Relaxed structures: Cu

One point defect at a time was put into pure Cu: Cu vacancy; Cu interstitial; N interstitial. The perfect cell has 27 atoms. Its lattice was held, and the atoms relaxed.

A neutral Cu vacancy in Cu (Fm-3m), 27-atom cell, relaxed in PBE (VASP):
{"group": "Fm-3m", "cell": {"a": 10.899}, "sites": [["Cu", "24e", 0, 0, 0.3327], ["Cu", "32f", 0.1667, 0.1667, 0.3333], ["Cu", "48h", 0, 0.1651, 0.1651]]}

A neutral Cu interstitial in Cu (Fm-3m), 27-atom cell, relaxed in PBE (VASP):
{"group": "Fm-3m", "cell": {"a": 10.899}, "sites": [["Cu", "4a", 0, 0, 0], ["Cu", "4b", 0, 0, 0.5], ["Cu", "24e", 0, 0, 0.3018], ["Cu", "32f", 0.1658, 0.1658, 0.3342], ["Cu", "48h", 0, 0.1679, 0.1679]]}

A neutral N interstitial in Cu (Fm-3m), 27-atom cell, relaxed in PBE (VASP):
{"group": "Fm-3m", "cell": {"a": 10.899}, "sites": [["Cu", "4a", 0, 0, 0], ["Cu", "24e", 0, 0, 0.3232], ["Cu", "32f", 0.168, 0.168, 0.332], ["Cu", "48h", 0, 0.1663, 0.1663], ["N", "4b", 0, 0, 0.5]]}
